Relaxed structures: Ta

Films of Ta with (0001) faces were cut to different thicknesses. Each has the bulk's composition, and bare surfaces. The in-plane lattice was held at the bulk's, and all atoms relaxed.

Ta (P63/mmc), relaxed in r2SCAN:
{"group": "P6_3/mmc", "cell": {"a": 5.446, "c": 8.671}, "sites": [["Ta", "2a", 0, 0, 0], ["Ta", "4f", "1/3", "2/3", 0.0621], ["Ta", "6h", 0.1706, 0.3411, 0.75]]}

Ta (P63/mmc), relaxed in PBEsol:
{"group": "P6_3/mmc", "cell": {"a": 5.412, "c": 8.628}, "sites": [["Ta", "2a", 0, 0, 0], ["Ta", "4f", "1/3", "2/3", 0.062], ["Ta", "6h", 0.1706, 0.3411, 0.75]]}

Ta (P63/mmc), relaxed in r2SCAN+D3(BJ)+SOC:
{"group": "P6_3/mmc", "cell": {"a": 5.42, "c": 8.633}, "sites": [["Ta", "2a", 0, 0, 0], ["Ta", "4f", "1/3", "2/3", 0.0621], ["Ta", "6h", 0.1706, 0.3412, 0.75]]}

The (0001) surface of Ta (P63/mmc), 5.0 Å film, relaxed in r2SCAN:
7
Lattice="5.446 0 0 -2.723 4.7163 0 0 0 17.3142" pbc="T T F"
Ta 0 0 6.511
Ta 0 3.144 7.341
Ta 1.377 0.795 8.657
Ta 4.069 0.795 8.657
Ta 2.723 3.127 8.657
Ta 0 3.144 9.973
Ta 0 0 10.804

The (0001) surface of Ta (P63/mmc), 5.0 Å film, relaxed in PBEsol:
7
Lattice="5.4124 0 0 -2.7062 4.6873 0 0 0 17.3142" pbc="T T F"
Ta 0 0 6.528
Ta 0 3.125 7.346
Ta 1.37 0.791 8.657
Ta 4.042 0.791 8.657
Ta 2.706 3.105 8.657
Ta 0 3.125 9.968
Ta 0 0 10.786

The (0001) surface of Ta (P63/mmc), 5.0 Å film, relaxed in r2SCAN+D3(BJ)+SOC:
7
Lattice="5.4205 0 0 -2.7103 4.6943 0 0 0 17.3142" pbc="T T F"
Ta 0 0 6.502
Ta 0 3.13 7.328
Ta 1.367 0.789 8.657
Ta 4.053 0.789 8.657
Ta 2.71 3.116 8.657
Ta 0 3.13 9.986
Ta 0 0 10.812

The (0001) surface of Ta (P63/mmc), 9.3 Å film, relaxed in r2SCAN:
13
Lattice="5.446 0 0 -2.723 4.7163 0 0 0 21.6284" pbc="T T F"
Ta 0 0 6.468
Ta 0 3.144 7.342
Ta 1.382 0.798 8.613
Ta 4.064 0.798 8.613
Ta 2.723 3.12 8.613
Ta 0 3.144 10.283
Ta 0 0 10.814
Ta 2.723 1.572 11.345
Ta 0 1.596 13.016
Ta -1.341 3.918 13.016
Ta 1.341 3.918 13.016
Ta 2.723 1.572 14.286
Ta 0 0 15.161

The (0001) surface of Ta (P63/mmc), 9.3 Å film, relaxed in PBEsol:
13
Lattice="5.4124 0 0 -2.7062 4.6873 0 0 0 21.6284" pbc="T T F"
Ta 0 0 6.5
Ta 0 3.125 7.372
Ta 1.376 0.794 8.635
Ta 4.037 0.794 8.635
Ta 2.706 3.099 8.635
Ta 0 3.125 10.291
Ta 0 0 10.814
Ta 2.706 1.562 11.338
Ta 0 1.589 12.993
Ta -1.33 3.893 12.993
Ta 1.33 3.893 12.993
Ta 2.706 1.562 14.256
Ta 0 0 15.128

The (0001) surface of Ta (P63/mmc), 9.3 Å film, relaxed in r2SCAN+D3(BJ)+SOC:
13
Lattice="5.4205 0 0 -2.7103 4.6943 0 0 0 21.6284" pbc="T T F"
Ta 0 0 6.464
Ta 0 3.13 7.326
Ta 1.375 0.794 8.615
Ta 4.045 0.794 8.615
Ta 2.71 3.106 8.615
Ta 0 3.13 10.285
Ta 0 0 10.814
Ta 2.71 1.565 11.344
Ta 0 1.588 13.013
Ta -1.335 3.9 13.013
Ta 1.335 3.9 13.013
Ta 2.71 1.565 14.303
Ta 0 0 15.165

The (0001) surface of Ta (P63/mmc), 13.7 Å film, relaxed in r2SCAN:
19
Lattice="5.446 0 0 -2.723 4.7163 0 0 0 25.9425" pbc="T T F"
Ta 0 0 6.453
Ta 0 3.144 7.311
Ta 1.383 0.799 8.597
Ta 4.063 0.799 8.597
Ta 2.723 3.119 8.597
Ta 0 3.144 10.261
Ta 0 0 10.79
Ta 2.723 1.572 11.334
Ta 0 1.604 12.971
Ta -1.334 3.914 12.971
Ta 1.334 3.914 12.971
Ta 2.723 1.572 14.609
Ta 0 0 15.152
Ta 0 3.144 15.682
Ta 1.383 0.799 17.346
Ta 4.063 0.799 17.346
Ta 2.723 3.119 17.346
Ta 0 3.144 18.632
Ta 0 0 19.49

The (0001) surface of Ta (P63/mmc), 13.7 Å film, relaxed in PBEsol:
19
Lattice="5.4124 0 0 -2.7062 4.6873 0 0 0 25.9425" pbc="T T F"
Ta 0 0 6.496
Ta 0 3.125 7.351
Ta 1.376 0.794 8.631
Ta 4.036 0.794 8.631
Ta 2.706 3.098 8.631
Ta 0 3.125 10.274
Ta 0 0 10.805
Ta 2.706 1.562 11.332
Ta 0 1.596 12.971
Ta -1.324 3.889 12.971
Ta 1.324 3.889 12.971
Ta 2.706 1.562 14.611
Ta 0 0 15.138
Ta 0 3.125 15.668
Ta 1.376 0.794 17.311
Ta 4.036 0.794 17.311
Ta 2.706 3.098 17.311
Ta 0 3.125 18.592
Ta 0 0 19.447

The (0001) surface of Ta (P63/mmc), 13.7 Å film, relaxed in r2SCAN+D3(BJ)+SOC:
19
Lattice="5.4205 0 0 -2.7103 4.6943 0 0 0 25.9425" pbc="T T F"
Ta 0 0 6.456
Ta 0 3.13 7.308
Ta 1.377 0.795 8.607
Ta 4.044 0.795 8.607
Ta 2.71 3.105 8.607
Ta 0 3.13 10.27
Ta 0 0 10.796
Ta 2.71 1.565 11.34
Ta 0 1.597 12.971
Ta -1.327 3.896 12.971
Ta 1.327 3.896 12.971
Ta 2.71 1.565 14.603
Ta 0 0 15.147
Ta 0 3.13 15.673
Ta 1.377 0.795 17.336
Ta 4.044 0.795 17.336
Ta 2.71 3.105 17.336
Ta 0 3.13 18.634
Ta 0 0 19.486
